Relaxed structures: PbSe

In a sheet of PbSe, a fraction x of the Se atoms was replaced by Te. Every composition used one cell of 8 atoms with 4 of these sites, and the atoms and the in-plane lattice relaxed.

A sheet of Pb4TeSe3, relaxed in PBEsol (VASP):
8
Lattice="4.3945 -4.3945 0 4.3945 4.3945 0 0 0 15.8794" pbc="T T F"
Se 3.296 -2.47 6.459
Pb 5.493 -0.273 6.526
Se 3.296 1.925 6.459
Pb 1.099 -0.273 6.64
Pb 3.296 -2.47 9.243
Pb 3.296 1.925 9.243
Se 5.493 -0.273 9.297
Te 1.099 -0.273 9.65

A sheet of Pb2TeSe, relaxed in PBEsol (VASP):
8
Lattice="4.4374 -4.4374 0 4.4531 4.4531 0 0 0 15.9335" pbc="T T F"
Te 3.334 1.956 6.208
Se 3.327 -2.49 6.544
Pb 1.119 -0.282 6.613
Pb 5.554 -0.264 6.711
Pb 3.335 1.955 9.222
Pb 3.338 -2.501 9.32
Se 1.108 -0.271 9.389
Te 5.552 -0.262 9.725

A sheet of Pb4Te3Se, relaxed in PBEsol (VASP):
8
Lattice="4.5089 -4.5198 0 4.5089 4.5198 0 0 0 15.9876" pbc="T T F"
Te 3.382 1.946 6.243
Se 3.382 -2.613 6.54
Pb 1.023 -0.188 6.656
Pb 5.74 -0.188 6.656
Pb 3.382 1.957 9.246
Pb 3.382 -2.528 9.323
Te 1.121 -0.314 9.643
Te 5.643 -0.314 9.643
